Computed properties of Ta3Ir6CuAu2 (Immm)

This crystal was modelled from TaIr2Cu (I4/mmm) by replacing 66.7% of the Cu by Au in an ordered pattern.

The DFT code relaxed the cell in r2SCAN, with the DFT code's soft PAW datasets, plane waves to 500 eV, Gaussian smearing of 0.1 eV. A copy was also relaxed with the hybrid HSE06, PBEsol and the machine-learned potential MACE-MPA-0.

Computing times, on virtual CPUs of a shared AMD EPYC server
Method | k-points | One run
r2SCAN | 9×9×9 | 2.6 min on 2 CPUs
PBEsol | 9×9×9 | 2.9 min on 1 CPU
HSE06 | 9×9×9 | 4.6 min on 16 CPUs
MACE-MPA-0 | n/a | under 1 s on 1 CPU
One run is the wall time to compute the 12-atom cell from scratch, at fixed geometry with those k-points, plus any analysis of its bands, orbitals and charges, which differs between methods.

HSE06 tends to make a metal's bands too wide and its moments too large, so a GGA is often nearer to measurement. The density of states is a broadened average over interpolated bands, and can be 20% or more from the value at the Fermi level itself.

The crystal is orthorhombic (Immm). Its primitive cell in extended XYZ format, in Å:
12
Lattice="4.0386 0 0 2.0193 -6.0554 -3.7365 -2.0193 6.0554 -3.7365" pbc="T T T"
Au 4.039 -0.022 -3.736
Au 4.039 -4.015 -3.736
Cu 0 4.037 -3.736
Ta 2.019 6.047 -3.736
Ta 2.019 -2.018 -3.736
Ta 2.019 2.027 -3.736
Ir 0 2.06 -5.561
Ir 2.019 -0.042 -1.824
Ir 4.039 -2.018 -5.692
Ir 2.019 -0.042 -5.649
Ir 4.039 -2.018 -1.781
Ir 0 2.06 -1.912

Property | r2SCAN | HSE06 | PBEsol | MACE-MPA-0
Formation energy (eV/atom) | −0.401 | −0.464 | −0.361 | −0.363
Volume per atom (Å³) | 15.23 | 15.13 | 15.02 | 15.37
Bulk modulus (GPa) | n/a | n/a | 295 | 280
Density of states within 0.4 eV of E_F (states/eV per atom) | 0.55 | 0.36 | 0.62 | n/a
Shear modulus (GPa) | n/a | n/a | 131 | 112
Debye temperature from elasticity (K) | n/a | n/a | 347 | 323

It has no band gap in r2SCAN. It has none in HSE06 either.

At 0 K, r2SCAN finds no imaginary vibration at the zone centre.